Crystal record: MoMn2O6 (P-31m)

This crystal was modelled from TiMn2O6 (P-31m) by replacing Ti by Mo.

Method
Structure relaxed by r2SCAN in our DFT code. Relaxed separately: PBEsol (our DFT code), the machine-learned potential SevenNet-0 and the hybrid HSE06 (our DFT code).

Computing times, on virtual CPUs of a shared Intel Xeon server
Method | k-points | One run
r2SCAN (our DFT code) | 8×8×8 | 3.9 min on 1 CPU
PBEsol (our DFT code) | 8×8×8 | 2 min on 1 CPU
r2SCAN+rVV10 (our DFT code) | 8×8×8 | 1.6 min on 1 CPU
mTASK (VASP) | 8×8×8 | not given
HSE06 (our DFT code) | 8×8×8 | 2.2 min on 8 CPUs
SevenNet-0 | n/a | under 1 s on 1 CPU
One run is the wall time to compute the 9-atom cell from scratch, at fixed geometry with those k-points, plus any analysis of its bands, orbitals and charges, which differs between methods.

A machine-learned potential finds that this structure, once disturbed, distorts and gains at least 10 meV per atom. r2SCAN tends to overstate a metal's moments. r2SCAN often misses the gap of magnetic compounds like this one. The formation energy's elemental references include antiferromagnetic fcc Mn. The density of states is a broadened average over interpolated bands, and can be 20% or more from the value at the Fermi level itself. Bulk MoMn2O6 was computed with parallel spins. At its relaxed geometry under PBEsol, one antiparallel start ends within 15 meV per magnetic atom, so the true order is left open. That test may not hold for r2SCAN, which finds much larger moments.

Structure
Trigonal, P-31m (No. 162), with a = 4.841 Å, c = 4.369 Å
O 6k (0, 0.3361, 0.239)
Mo 1b (0, 0, 1/2)
Mn 2c (1/3, 2/3, 0)

Stability
At 0 K, r2SCAN finds no imaginary vibration at the zone centre, though SevenNet-0 finds it unstable, with imaginary vibration at the zone centre (down to 318i cm⁻¹).

Properties
Property | r2SCAN | PBEsol | SevenNet-0 | HSE06
Formation energy (eV/atom) | −2.042 | n/a | n/a | −1.717
Spin moment per atom (μB) | 0.89 | 0.46 | n/a | 0.89
Volume per atom (Å³) | 9.85 | n/a | 10.75 | 9.74
Density of states at E_F (states/eV per atom) | 0.19 | 0.45 | n/a | n/a
Highest phonon at Γ (cm⁻¹) | 560 | n/a | 598 | n/a

It has no band gap in r2SCAN, and the states at the Fermi level are mainly Mn d, Mo d and O p. PBEsol+DMFT in the program w2dynamics has no result, as it moved more charge than its fixed density allows.